Relaxed structures: NbMoCN

The amount of Sb in NbMoCN was varied, by putting it in place of one Mo atom in cells of 36 and 16 atoms. In each cell the atoms and the lattice relaxed.

NbMoCN (P3m1), relaxed in PBE (SIESTA):
{"group": "P3m1", "cell": {"a": 2.972, "c": 5.54}, "sites": [["C", "1a", 0, 0, 0.0094], ["Mo", "1b", "1/3", "2/3", 0.2458], ["N", "1a", 0, 0, 0.4909], ["Nb", "1c", "2/3", "1/3", 0.7539]]}

Sb substituting for Mo in NbMoCN (P3m1), 11.1% Sb, relaxed in r2SCAN (VASP):
{"group": "R3m", "cell": {"a": 8.969, "c": 16.613}, "sites": [["C", "9b", 0.0961, 0.5481, 0.8873], ["C", "9b", 0.109, 0.5545, 0.56], ["C", "9b", 0.1106, 0.2213, 0.5581], ["Mo", "3a", 0, 0, 0.6378], ["Mo", "3a", 0, 0, 0.9716], ["Mo", "18c", 0.0003, 0.3386, 0.3042], ["N", "9b", 0.0854, 0.5427, 0.0578], ["N", "9b", 0.1105, 0.2209, 0.7201], ["N", "9b", 0.111, 0.222, 0.0531], ["Nb", "9b", 0.2185, 0.1093, 0.4705], ["Nb", "9b", 0.2192, 0.1096, 0.8092], ["Nb", "9b", 0.2217, 0.4433, 0.8066], ["Sb", "3a", 0, 0, 0.2971]]}

Sb substituting for Mo in NbMoCN (P3m1), 11.1% Sb, relaxed in PBEsol (GPAW):
{"group": "R3m", "cell": {"a": 8.916, "c": 16.401}, "sites": [["C", "9b", 0.0959, 0.5479, 0.8873], ["C", "9b", 0.109, 0.5545, 0.5599], ["C", "9b", 0.1103, 0.2206, 0.5576], ["Mo", "3a", 0, 0, 0.6378], ["Mo", "3a", 0, 0, 0.9721], ["Mo", "18c", 0.0005, 0.3388, 0.3045], ["N", "9b", 0.0848, 0.5424, 0.0578], ["N", "9b", 0.1102, 0.2204, 0.7206], ["N", "9b", 0.1111, 0.2222, 0.0536], ["Nb", "9b", 0.2184, 0.1092, 0.4697], ["Nb", "9b", 0.2186, 0.1093, 0.8092], ["Nb", "9b", 0.2217, 0.4434, 0.8062], ["Sb", "3a", 0, 0, 0.2975]]}

Sb substituting for Mo in NbMoCN (P3m1), 11.1% Sb, relaxed in PBE (SIESTA):
{"group": "R3m", "cell": {"a": 9.03, "c": 16.628}, "sites": [["C", "9b", 0.094, 0.547, 0.5538], ["C", "9b", 0.1091, 0.5545, 0.2266], ["C", "9b", 0.1104, 0.2207, 0.2243], ["Mo", "3a", 0, 0, 0.3041], ["Mo", "3a", 0, 0, 0.6385], ["Mo", "18c", 0.0006, 0.3394, 0.9706], ["N", "9b", 0.0829, 0.5415, 0.7246], ["N", "9b", 0.1103, 0.2207, 0.3869], ["N", "9b", 0.111, 0.2219, 0.7202], ["Nb", "9b", 0.2182, 0.1091, 0.1367], ["Nb", "9b", 0.2185, 0.1093, 0.4762], ["Nb", "9b", 0.2217, 0.4433, 0.4735], ["Sb", "3a", 0, 0, 0.9651]]}

Sb substituting for Mo in NbMoCN (P3m1), 25% Sb, relaxed in r2SCAN (VASP):
{"group": "P3m1", "cell": {"a": 6.056, "c": 5.539}, "sites": [["C", "1b", "1/3", "2/3", 0.0069], ["C", "3d", 0.3451, 0.1725, 0.0011], ["Mo", "3d", 0.5008, 0.0017, 0.2428], ["N", "1b", "1/3", "2/3", 0.4915], ["N", "3d", 0.3524, 0.1762, 0.5054], ["Nb", "1c", "2/3", "1/3", 0.7574], ["Nb", "3d", 0.1691, 0.3382, 0.7522], ["Sb", "1a", 0, 0, 0.2399]]}

Sb substituting for Mo in NbMoCN (P3m1), 25% Sb, relaxed in PBEsol (GPAW):
{"group": "P3m1", "cell": {"a": 6.02, "c": 5.472}, "sites": [["C", "1b", "1/3", "2/3", 0.9939], ["C", "3d", 0.3221, 0.1611, 0.9991], ["Mo", "3d", 0.1658, 0.3316, 0.7559], ["N", "1b", "1/3", "2/3", 0.5074], ["N", "3d", 0.3122, 0.1561, 0.4938], ["Nb", "1a", 0, 0, 0.2418], ["Nb", "3d", 0.0037, 0.5018, 0.2496], ["Sb", "1c", "2/3", "1/3", 0.7619]]}

Sb substituting for Mo in NbMoCN (P3m1), 25% Sb, relaxed in PBE (SIESTA):
{"group": "P3m1", "cell": {"a": 6.108, "c": 5.551}, "sites": [["C", "1b", "1/3", "2/3", 0.0061], ["C", "3d", 0.3468, 0.1734, 0.9997], ["Mo", "3d", 0.501, 0.002, 0.2421], ["N", "1b", "1/3", "2/3", 0.4919], ["N", "3d", 0.3582, 0.1791, 0.5073], ["Nb", "1c", "2/3", "1/3", 0.7592], ["Nb", "3d", 0.1686, 0.3372, 0.7519], ["Sb", "1a", 0, 0, 0.2399]]}
